Relaxed structures: Mn2NiMoO6

Hydrostatic pressure was applied to Mn2NiMoO6. The atoms and the lattice relaxed at each pressure.

Mn2NiMoO6 (R3), at 2 GPa, spin-polarized, relaxed in r2SCAN (VASP) (doubtful):
{"group": "R3", "cell": {"a": 5.029, "c": 13.999}, "sites": [["Mn", "3a", 0, 0, 0.4791], ["Mn", "3a", 0, 0, 0.9863], ["Mo", "3a", 0, 0, 0.7897], ["Ni", "3a", 0, 0, 0.2826], ["O", "9b", 0.007, 0.7027, 0.389], ["O", "9b", 0.0231, 0.3381, 0.5479]]}

Mn2NiMoO6 (R3), at 2 GPa, spin-polarized, relaxed in PBEsol (VASP) (doubtful):
{"group": "R3", "cell": {"a": 4.827, "c": 14.276}, "sites": [["Mn", "3a", 0, 0, 0.4777], ["Mn", "3a", 0, 0, 0.9796], ["Mo", "3a", 0, 0, 0.7914], ["Ni", "3a", 0, 0, 0.2876], ["O", "9b", 0.0194, 0.34, 0.5509], ["O", "9b", 0.0207, 0.6749, 0.0532]]}

Mn2NiMoO6 (R3), at 4 GPa, spin-polarized, relaxed in r2SCAN (VASP) (doubtful):
{"group": "R3", "cell": {"a": 5.013, "c": 13.948}, "sites": [["Mn", "3a", 0, 0, 0.4792], ["Mn", "3a", 0, 0, 0.9861], ["Mo", "3a", 0, 0, 0.7897], ["Ni", "3a", 0, 0, 0.2827], ["O", "9b", 0.0063, 0.702, 0.3888], ["O", "9b", 0.0225, 0.3379, 0.5482]]}

Mn2NiMoO6 (R3), at 4 GPa, spin-polarized, relaxed in PBEsol (VASP) (doubtful):
{"group": "R3", "cell": {"a": 4.787, "c": 14.273}, "sites": [["Mn", "3a", 0, 0, 0.4771], ["Mn", "3a", 0, 0, 0.9779], ["Mo", "3a", 0, 0, 0.7916], ["Ni", "3a", 0, 0, 0.2884], ["O", "9b", 0.0187, 0.339, 0.5519], ["O", "9b", 0.0203, 0.6789, 0.0527]]}

Mn2NiMoO6 (R3), at 6 GPa, spin-polarized, relaxed in r2SCAN (VASP) (doubtful):
{"group": "R3", "cell": {"a": 4.997, "c": 13.902}, "sites": [["Mn", "3a", 0, 0, 0.4793], ["Mn", "3a", 0, 0, 0.9857], ["Mo", "3a", 0, 0, 0.7896], ["Ni", "3a", 0, 0, 0.2829], ["O", "9b", 0.0057, 0.7013, 0.3886], ["O", "9b", 0.0219, 0.3377, 0.5484]]}

Mn2NiMoO6 (R3), at 6 GPa, spin-polarized, relaxed in PBEsol (VASP) (doubtful):
{"group": "R3", "cell": {"a": 4.763, "c": 14.251}, "sites": [["Mn", "3a", 0, 0, 0.0227], ["Mn", "3a", 0, 0, 0.5232], ["Mo", "3a", 0, 0, 0.2082], ["Ni", "3a", 0, 0, 0.7114], ["O", "9b", 0.0048, 0.3514, 0.7811], ["O", "9b", 0.0066, 0.6533, 0.2809]]}

Mn2NiMoO6 (R3), at 8 GPa, spin-polarized, relaxed in r2SCAN (VASP) (doubtful):
{"group": "R3", "cell": {"a": 4.982, "c": 13.865}, "sites": [["Mn", "3a", 0, 0, 0.0146], ["Mn", "3a", 0, 0, 0.5207], ["Mo", "3a", 0, 0, 0.2104], ["Ni", "3a", 0, 0, 0.717], ["O", "9b", 0.0041, 0.3547, 0.7847], ["O", "9b", 0.0337, 0.6717, 0.2782]]}

Mn2NiMoO6 (R3), at 8 GPa, spin-polarized, relaxed in PBEsol (VASP) (doubtful):
{"group": "R3", "cell": {"a": 4.698, "c": 14.184}, "sites": [["Mn", "3a", 0, 0, 0.0252], ["Mn", "3a", 0, 0, 0.5241], ["Mo", "3a", 0, 0, 0.2077], ["Ni", "3a", 0, 0, 0.7107], ["O", "9b", 0.0037, 0.3509, 0.7798], ["O", "9b", 0.0197, 0.6833, 0.6147]]}
